Computed properties of Mg4Se7O (R3)

Mg4Se7O was built from MgO2 (Pa-3) by replacing 87.5% of the O by Se in an ordered pattern.

VASP relaxed the cell in r2SCAN, with PBE PAW potentials (O, Mg, Se), a 520 eV cutoff, Gaussian smearing of 0.02 eV. That geometry also served for the hybrid HSE06 (VASP).

Computing times, on virtual CPUs of a shared Intel Xeon server
Method | k-points | One run
r2SCAN (VASP) | 5×5×5 | 5.5 min on 1 CPU
MS2 (VASP) | 5×5×5 | 8.2 min on 1 CPU
PBE0-1/3 (VASP) | 3×3×3 | 3 min on 6 CPUs
HSE06 (VASP) | 3×3×3 | 4.5 min on 6 CPUs
One run is the wall time to compute the 12-atom cell from scratch, at fixed geometry with those k-points, plus any analysis of its bands, orbitals and charges, which differs between methods.

The thermal expansion is from quasi-harmonic theory to first order, for the perfect crystal. Against 74 measured crystals, r2SCAN's mean coefficient was typically 10% off, and one time in ten 30% or more. PBEsol's was no worse, at 9% and 21%. The phonons were computed in supercells, with k-meshes of their own.

The crystal is trigonal (R3). Its primitive cell in POSCAR format:
Mg4Se7O
1.0
6.3082 -0.0234 -0.0234
-0.0234 6.3082 -0.0234
-0.0234 -0.0234 6.3082
Se O Mg
7 1 4
Direct
0.4225 0.4225 0.4225
0.1056 0.613 0.8853
0.8891 0.4039 0.1111
0.8853 0.1056 0.613
0.1111 0.8891 0.4039
0.613 0.8853 0.1056
0.4039 0.1111 0.8891
0.6028 0.6028 0.6028
0.0079 0.0079 0.0079
0.518 0.9162 0.5245
0.5245 0.518 0.9162
0.9162 0.5245 0.518

Property | r2SCAN | HSE06
Band gap (eV) | 1.49 | 2.10
Formation energy (eV/atom) | −1.059 | n/a
Volume per atom (Å³) | 20.92 | n/a
Mean linear thermal expansion coefficient at 300 K (10⁻⁶/K) | 12.9 | n/a

In r2SCAN the gap is indirect; the valence edge is mainly Se p. PBE0-1/3 typically makes a semiconductor's gap 1.1 eV too wide. The hybrid PBE0-1/3 in the program VASP disagrees on the band gap, giving 3.43 eV.

At 0 K, r2SCAN finds no imaginary vibration at the zone centre. Its r2SCAN energy of mixing from MgO2 and MgSe2 in the Pa-3 structure is +54 meV/atom.